Relaxed structures: Si2CGe

Biaxial strain was applied to Si2CGe in the (0001) plane. Positive strain is tensile. Indices refer to the conventional cell of the ordered crystal (R3m). The atoms and the rest of the lattice relaxed, so that the only stress is the imposed one.

Si2CGe (R3m), relaxed in PBE (VASP):
{"group": "R3m", "cell": {"a": 3.458, "c": 17.857}, "sites": [["C", "3a", 0, 0, 0.5009], ["Ge", "3a", 0, 0, 0.0036], ["Si", "3a", 0, 0, 0.1374], ["Si", "3a", 0, 0, 0.6081]]}

Si2CGe (R3m), -1% biaxial strain in the (0001) plane, relaxed in PBE (VASP):
{"group": "R3m", "cell": {"a": 3.424, "c": 17.986}, "sites": [["C", "3a", 0, 0, 0.4993], ["Ge", "3a", 0, 0, 0.9954], ["Si", "3a", 0, 0, 0.3929], ["Si", "3a", 0, 0, 0.8624]]}

Si2CGe (R3m), -0.5% biaxial strain in the (0001) plane, relaxed in PBE (VASP):
{"group": "R3m", "cell": {"a": 3.441, "c": 17.912}, "sites": [["C", "3a", 0, 0, 0.5008], ["Ge", "3a", 0, 0, 0.004], ["Si", "3a", 0, 0, 0.1375], ["Si", "3a", 0, 0, 0.6077]]}

Si2CGe (R3m), +0.5% biaxial strain in the (0001) plane, relaxed in PBE (VASP):
{"group": "R3m", "cell": {"a": 3.476, "c": 17.813}, "sites": [["C", "3a", 0, 0, 0.499], ["Ge", "3a", 0, 0, 0.9968], ["Si", "3a", 0, 0, 0.3915], ["Si", "3a", 0, 0, 0.8627]]}

Si2CGe (R3m), +1% biaxial strain in the (0001) plane, relaxed in PBE (VASP):
{"group": "R3m", "cell": {"a": 3.493, "c": 17.772}, "sites": [["C", "3a", 0, 0, 0.499], ["Ge", "3a", 0, 0, 0.9971], ["Si", "3a", 0, 0, 0.3912], ["Si", "3a", 0, 0, 0.8627]]}

Si2CGe (R3m), +1% biaxial strain in the (0001) plane, other dimensions held, relaxed in PBE (VASP):
{"group": "R3m", "cell": {"a": 3.493, "c": 17.857}, "sites": [["C", "3a", 0, 0, 0.4988], ["Ge", "3a", 0, 0, 0.9971], ["Si", "3a", 0, 0, 0.3913], ["Si", "3a", 0, 0, 0.8627]]}
